Fe7Co3 (P3m1)

The starting structure is that of Fe (P6_3/mmc), with 3/10 of the Fe replaced by Co in one ordered arrangement.

Method
We optimised the atoms and lattice with plane-wave r2SCAN in VASP, keeping the symmetry. For comparison we relaxed it with the machine-learned potential MACE-MPA-0.

Computing times, on virtual CPUs of a shared Intel Xeon server
Method | k-points | One run
r2SCAN (VASP) | 15×15×2 | not given
r2SCAN (GPAW) | 15×15×2 | 33 min on 8 CPUs
MACE-MPA-0 | n/a | under 1 s on 1 CPU
PBEsol+DMFT (w2dynamics) | 20×20×2 | not given
One run is the wall time to compute the 10-atom cell from scratch, at fixed geometry with those k-points, plus any analysis of its bands, orbitals and charges, which differs between methods. DMFT's k-points and times are for primitive cells, which can have fewer atoms, and one run covers its bands and all the iterations of its loop.

r2SCAN tends to overstate a metal's moments. The density of states is a broadened average over interpolated bands, and can be 20% or more from the value at the Fermi level itself. The spins were started parallel, and another order may lie lower.

Structure
The crystal is trigonal (P3m1). Its primitive cell in JSON:
{"lattice_angstrom": [[2.4968, 0.0, 0.0], [-1.2484, 2.1623, 0.0], [0.0, 0.0, 21.5289]], "species": ["Fe", "Fe", "Fe", "Fe", "Fe", "Fe", "Fe", "Co", "Co", "Co"], "fractional": [[0.6667, 0.3333, 0.1447], [0.3333, 0.6667, 0.2466], [0.6667, 0.3333, 0.3489], [0.3333, 0.6667, 0.4508], [0.3333, 0.6667, 0.651], [0.6667, 0.3333, 0.7529], [0.3333, 0.6667, 0.8547], [0.3333, 0.6667, 0.0453], [0.6667, 0.3333, 0.551], [0.6667, 0.3333, 0.9541]]}

Stability
At 0 K, MACE-MPA-0 finds it unstable against strain. In r2SCAN it is unstable against its elements.

Properties
Formation energy (eV/atom): r2SCAN gives 0.126, MACE-MPA-0 gives 0.116
Spin moment per atom (μB): r2SCAN gives 2.41
Volume per atom (Å³): r2SCAN gives 11.62, MACE-MPA-0 gives 11.85
Density of states at E_F (states/eV per atom): r2SCAN gives 0.98

It has no band gap in r2SCAN, and the states at the Fermi level are mainly Fe d and Co d. LDA in the program VASP disagrees on the density of states at E_F, giving 1.86 states/eV per atom. VdW-DF2 in the program VASP disagrees on the density of states at E_F, giving 1.43 states/eV per atom. Dynamical mean-field theory (PBEsol+DMFT in w2dynamics; U = 7.3 eV and J = 0.88 eV on Co d; U = 6.6 eV and J = 0.82 eV on Fe d) describes the paramagnet at 600 K. Such results depend on U and J. The paramagnet is a metal whose quasiparticles are damped, so its mass enhancement is rough. It has a mass enhancement of 3.0 and unscreened d moments of up to 1.6 μB.

Experiment
A sample of this composition has been made, with a cell that fits Im-3m (quoted by Serizawa et al., 2017).